Relaxed structures: Mn2FeCo

In Mn2FeCo, every Mn atom was replaced by Ni, Pd or Pt. Each began in the structure of Mn2FeCo, and the atoms and the lattice relaxed within its symmetry.

Mn2FeCo (Imm2), spin-polarized, relaxed in LDA (our DFT code):
{"group": "Imm2", "cell": {"a": 2.74, "b": 3.892, "c": 7.735}, "sites": [["Co", "2b", 0, 0.5, 0.7503], ["Fe", "2a", 0, 0, 0.9961], ["Mn", "2a", 0, 0, 0.5058], ["Mn", "2b", 0, 0.5, 0.2478]]}

Mn2FeCo (Imm2), spin-polarized, relaxed in r2SCAN (our DFT code) (doubtful):
{"group": "Imm2", "cell": {"a": 2.908, "b": 4.223, "c": 8.478}, "sites": [["Co", "2b", 0, 0.5, 0.7412], ["Fe", "2a", 0, 0, 0.0247], ["Mn", "2a", 0, 0, 0.4787], ["Mn", "2b", 0, 0.5, 0.2553]]}

Ni2FeCo (I-4m2), spin-polarized, relaxed in PBEsol (VASP):
{"group": "I-4m2", "cell": {"a": 3.512, "c": 6.856}, "sites": [["Co", "2c", 0, 0.5, 0.25], ["Fe", "2a", 0, 0, 0], ["Ni", "2b", 0, 0, 0.5], ["Ni", "2d", 0, 0.5, 0.75]]}

Ni2FeCo (I-4m2), spin-polarized, relaxed in LDA (our DFT code):
{"group": "I-4m2", "cell": {"a": 3.468, "c": 6.78}, "sites": [["Co", "2c", 0, 0.5, 0.25], ["Fe", "2a", 0, 0, 0], ["Ni", "2b", 0, 0, 0.5], ["Ni", "2d", 0, 0.5, 0.75]]}

Ni2FeCo (I-4m2), spin-polarized, relaxed in r2SCAN (our DFT code):
{"group": "I-4m2", "cell": {"a": 3.574, "c": 6.826}, "sites": [["Co", "2c", 0, 0.5, 0.25], ["Fe", "2a", 0, 0, 0], ["Ni", "2b", 0, 0, 0.5], ["Ni", "2d", 0, 0.5, 0.75]]}

Pd2FeCo (Imm2), spin-polarized, unstable to distortion according to a learned potential, relaxed in LDA (our DFT code):
{"group": "Imm2", "cell": {"a": 2.753, "b": 4.288, "c": 8.57}, "sites": [["Co", "2b", 0, 0.5, 0.729], ["Fe", "2a", 0, 0, 0.0204], ["Pd", "2a", 0, 0, 0.4838], ["Pd", "2b", 0, 0.5, 0.2667]]}

Pd2FeCo (Imm2), spin-polarized, unstable to distortion according to a learned potential, relaxed in r2SCAN (our DFT code) (doubtful: it relaxed to a cell whose proportions differ from the given one's by over 8%):
{"group": "Imm2", "cell": {"a": 3.016, "b": 4.216, "c": 8.542}, "sites": [["Co", "2b", 0, 0.5, 0.7345], ["Fe", "2a", 0, 0, 0.0135], ["Pd", "2a", 0, 0, 0.4882], ["Pd", "2b", 0, 0.5, 0.2639]]}

Pt2FeCo (Imm2), spin-polarized, unstable to distortion according to a learned potential, relaxed in LDA (our DFT code):
{"group": "Imm2", "cell": {"a": 2.732, "b": 4.323, "c": 8.733}, "sites": [["Co", "2b", 0, 0.5, 0.7294], ["Fe", "2a", 0, 0, 0.0207], ["Pt", "2a", 0, 0, 0.482], ["Pt", "2b", 0, 0.5, 0.2679]]}

Pt2FeCo (Imm2), spin-polarized, unstable to distortion according to a learned potential, relaxed in r2SCAN (our DFT code):
{"group": "Imm2", "cell": {"a": 2.842, "b": 4.353, "c": 8.867}, "sites": [["Co", "2b", 0, 0.5, 0.7327], ["Fe", "2a", 0, 0, 0.0154], ["Pt", "2a", 0, 0, 0.4847], ["Pt", "2b", 0, 0.5, 0.2672]]}

Pd2FeCo (Imm2), held on the lattice of Mn2FeCo, spin-polarized, relaxed in PBEsol (VASP):
{"group": "Imm2", "cell": {"a": 2.757, "b": 3.949, "c": 7.889}, "sites": [["Co", "2b", 0, 0.5, 0.7301], ["Fe", "2a", 0, 0, 0.0192], ["Pd", "2a", 0, 0, 0.4858], ["Pd", "2b", 0, 0.5, 0.2649]]}

Pd2FeCo (Imm2), held on the lattice of Mn2FeCo, spin-polarized, relaxed in LDA (our DFT code):
{"group": "Imm2", "cell": {"a": 2.74, "b": 3.892, "c": 7.734}, "sites": [["Co", "2b", 0, 0.5, 0.7293], ["Fe", "2a", 0, 0, 0.0217], ["Pd", "2a", 0, 0, 0.4844], ["Pd", "2b", 0, 0.5, 0.2646]]}

Pd2FeCo (Imm2), held on the lattice of Mn2FeCo, spin-polarized, relaxed in r2SCAN (our DFT code):
{"group": "Imm2", "cell": {"a": 2.908, "b": 4.223, "c": 8.478}, "sites": [["Co", "2b", 0, 0.5, 0.7338], ["Fe", "2a", 0, 0, 0.0146], ["Pd", "2a", 0, 0, 0.4877], ["Pd", "2b", 0, 0.5, 0.2639]]}
